Relaxed structures: VRu

In VRu, every Ru atom was replaced by Co, Cu or Ir. Each began in the structure of VRu, and the atoms and the lattice relaxed within its symmetry.

VRu (Pm-3m), relaxed in SCAN (GPAW):
{"group": "Pm-3m", "cell": {"a": 2.985}, "sites": [["Ru", "1b", 0.5, 0.5, 0.5], ["V", "1a", 0, 0, 0]]}

VCo (Pm-3m), spin-polarized, relaxed in SCAN (GPAW):
{"group": "Pm-3m", "cell": {"a": 2.891}, "sites": [["Co", "1b", 0.5, 0.5, 0.5], ["V", "1a", 0, 0, 0]]}

VCo (Pm-3m), spin-polarized, relaxed in HISS (our DFT code):
{"group": "Pm-3m", "cell": {"a": 2.931}, "sites": [["Co", "1b", 0.5, 0.5, 0.5], ["V", "1a", 0, 0, 0]]}

VCu (Pm-3m), unstable to distortion according to a learned potential, relaxed in LDA (GPAW):
{"group": "Pm-3m", "cell": {"a": 2.89}, "sites": [["Cu", "1b", 0.5, 0.5, 0.5], ["V", "1a", 0, 0, 0]]}

VCu (Pm-3m), unstable to distortion according to a learned potential, relaxed in MS1 (VASP):
{"group": "Pm-3m", "cell": {"a": 2.93}, "sites": [["Cu", "1b", 0.5, 0.5, 0.5], ["V", "1a", 0, 0, 0]]}

VCu (Pm-3m), unstable to distortion according to a learned potential, relaxed in SCAN (GPAW):
{"group": "Pm-3m", "cell": {"a": 2.927}, "sites": [["Cu", "1b", 0.5, 0.5, 0.5], ["V", "1a", 0, 0, 0]]}

VCu (Pm-3m), unstable to distortion according to a learned potential, relaxed in HISS (our DFT code):
{"group": "Pm-3m", "cell": {"a": 2.947}, "sites": [["Cu", "1b", 0.5, 0.5, 0.5], ["V", "1a", 0, 0, 0]]}

VIr (Pm-3m), spin-polarized, unstable to distortion according to a learned potential, relaxed in MS1 (VASP):
{"group": "Pm-3m", "cell": {"a": 3.034}, "sites": [["Ir", "1b", 0.5, 0.5, 0.5], ["V", "1a", 0, 0, 0]]}

VIr (Pm-3m), spin-polarized, unstable to distortion according to a learned potential, relaxed in SCAN (GPAW):
{"group": "Pm-3m", "cell": {"a": 3.027}, "sites": [["Ir", "1b", 0.5, 0.5, 0.5], ["V", "1a", 0, 0, 0]]}

VIr (Pm-3m), spin-polarized, unstable to distortion according to a learned potential, relaxed in HISS (our DFT code):
{"group": "Pm-3m", "cell": {"a": 3.062}, "sites": [["Ir", "1b", 0.5, 0.5, 0.5], ["V", "1a", 0, 0, 0]]}

VCu (Pm-3m), held on the lattice of VRu, relaxed in LDA (GPAW):
{"group": "Pm-3m", "cell": {"a": 2.949}, "sites": [["Cu", "1b", 0.5, 0.5, 0.5], ["V", "1a", 0, 0, 0]]}

VCu (Pm-3m), held on the lattice of VRu, relaxed in MS1 (VASP):
{"group": "Pm-3m", "cell": {"a": 2.986}, "sites": [["Cu", "1b", 0.5, 0.5, 0.5], ["V", "1a", 0, 0, 0]]}

VCu (Pm-3m), held on the lattice of VRu, relaxed in SCAN (GPAW):
{"group": "Pm-3m", "cell": {"a": 2.985}, "sites": [["Cu", "1b", 0.5, 0.5, 0.5], ["V", "1a", 0, 0, 0]]}

VCu (Pm-3m), held on the lattice of VRu, relaxed in HISS (our DFT code):
{"group": "Pm-3m", "cell": {"a": 2.958}, "sites": [["Cu", "1b", 0.5, 0.5, 0.5], ["V", "1a", 0, 0, 0]]}
